Relaxed structures: AuGaSbCl

In AuGaSbCl at 1.5 GPa, every Ga atom was replaced by Al, Sc or In. Each began in the structure of AuGaSbCl, and the atoms and the lattice relaxed at 1.5 GPa within its symmetry.

AuGaSbCl (R3m), at 1.5 GPa, relaxed in PBE (Quantum ESPRESSO):
{"group": "R3m", "cell": {"a": 4.083, "c": 20.484}, "sites": [["Au", "3a", 0, 0, 0.0148], ["Cl", "3a", 0, 0, 0.2411], ["Ga", "3a", 0, 0, 0.4996], ["Sb", "3a", 0, 0, 0.7445]]}

AuGaSbCl (R3m), at 1.5 GPa, relaxed in PBEsol (VASP):
{"group": "R3m", "cell": {"a": 3.994, "c": 19.777}, "sites": [["Au", "3a", 0, 0, 0.0115], ["Cl", "3a", 0, 0, 0.2439], ["Ga", "3a", 0, 0, 0.4995], ["Sb", "3a", 0, 0, 0.7451]]}

AuGaSbCl (R3m), at 1.5 GPa, relaxed in r2SCAN (VASP):
{"group": "R3m", "cell": {"a": 4.053, "c": 19.982}, "sites": [["Au", "3a", 0, 0, 0.0151], ["Cl", "3a", 0, 0, 0.2415], ["Ga", "3a", 0, 0, 0.4965], ["Sb", "3a", 0, 0, 0.7468]]}

AuAlSbCl (R3m), at 1.5 GPa, relaxed in PBE (Quantum ESPRESSO) (doubtful):
{"group": "R3m", "cell": {"a": 4.05, "c": 20.353}, "sites": [["Al", "3a", 0, 0, 0.4963], ["Au", "3a", 0, 0, 0.0171], ["Cl", "3a", 0, 0, 0.2352], ["Sb", "3a", 0, 0, 0.7513]]}

AuAlSbCl (R3m), at 1.5 GPa, relaxed in r2SCAN (VASP):
{"group": "R3m", "cell": {"a": 4.021, "c": 20.024}, "sites": [["Al", "3a", 0, 0, 0.5045], ["Au", "3a", 0, 0, 0.9836], ["Cl", "3a", 0, 0, 0.7635], ["Sb", "3a", 0, 0, 0.2485]]}

AuScSbCl (R3m), at 1.5 GPa, relaxed in PBE (Quantum ESPRESSO):
{"group": "R3m", "cell": {"a": 4.444, "c": 18.16}, "sites": [["Au", "3a", 0, 0, 0.0514], ["Cl", "3a", 0, 0, 0.2265], ["Sb", "3a", 0, 0, 0.7338], ["Sc", "3a", 0, 0, 0.4883]]}

AuInSbCl (R3m), at 1.5 GPa, relaxed in PBE (Quantum ESPRESSO):
{"group": "R3m", "cell": {"a": 4.233, "c": 20.898}, "sites": [["Au", "3a", 0, 0, 0.0182], ["Cl", "3a", 0, 0, 0.2432], ["In", "3a", 0, 0, 0.5001], ["Sb", "3a", 0, 0, 0.7386]]}

AuInSbCl (R3m), at 1.5 GPa, relaxed in PBEsol (VASP):
{"group": "R3m", "cell": {"a": 4.148, "c": 20.061}, "sites": [["Au", "3a", 0, 0, 0.0143], ["Cl", "3a", 0, 0, 0.2469], ["In", "3a", 0, 0, 0.5005], ["Sb", "3a", 0, 0, 0.7383]]}

AuInSbCl (R3m), at 1.5 GPa, relaxed in r2SCAN (VASP):
{"group": "R3m", "cell": {"a": 4.211, "c": 20.317}, "sites": [["Au", "3a", 0, 0, 0.0185], ["Cl", "3a", 0, 0, 0.2433], ["In", "3a", 0, 0, 0.4987], ["Sb", "3a", 0, 0, 0.7396]]}
